Crystal record: Al4NiAg3 (R-3m)

This crystal was built from AlCu (R-3m; itself made from Cu by substitution) by replacing Cu by Ag, then replacing 25% of the Ag by Ni in an ordered pattern.

How was it computed?
Structure relaxed by PBE in a DFT program. Also run on that structure: r2SCAN. Relaxed separately: the machine-learned potential SevenNet-0.

Computing times, on virtual CPUs of a shared Intel Xeon (Granite Rapids) server
Method | k-points | One run
PBE | 7×7×7 | 42 s on 1 CPU
r2SCAN | 7×7×7 | 3 min on 1 CPU
SevenNet-0 | n/a | under 1 s on 1 CPU
One run is the wall time to compute the 8-atom cell from scratch, at fixed geometry with those k-points, plus any analysis of its bands, orbitals and charges, which differs between methods.

The density of states is a broadened average over interpolated bands, and can be 20% or more from the value at the Fermi level itself. PBE: This metal's shear constants change too much with the k-mesh or smearing to give. The properties listed below are for a state with no moment on Ni.

Where are the atoms?
The crystal is trigonal (R-3m). Its primitive cell in POSCAR format:
Al4NiAg3
1.0
0 -3.3311 -4.3632
2.8848 1.6655 -4.3632
2.8848 -1.6655 4.3632
Al Ni Ag
4 1 3
Direct
0 0 0
0 0.5 0.5
0.5 0 0.5
0.5 0.5 0
0 0.5 0
0 0 0.5
0.5 0.5 0.5
0.5 0 0

What does the calculation predict?
Property | PBE | SevenNet-0 | r2SCAN
Formation energy (eV/atom) | −0.083 | −0.119 | n/a
Volume per atom (Å³) | 15.72 | 15.79 | n/a
Bulk modulus (GPa) | 103 | 116 | n/a
Density of states within 0.4 eV of E_F (states/eV per atom) | 0.39 | n/a | 0.35

It has no band gap in PBE.

What is known of its stability?
At 0 K, PBE finds no imaginary vibration at the zone centre. Its PBE energy of mixing from AlAg and AlNi in the R-3m structure is +56 meV/atom.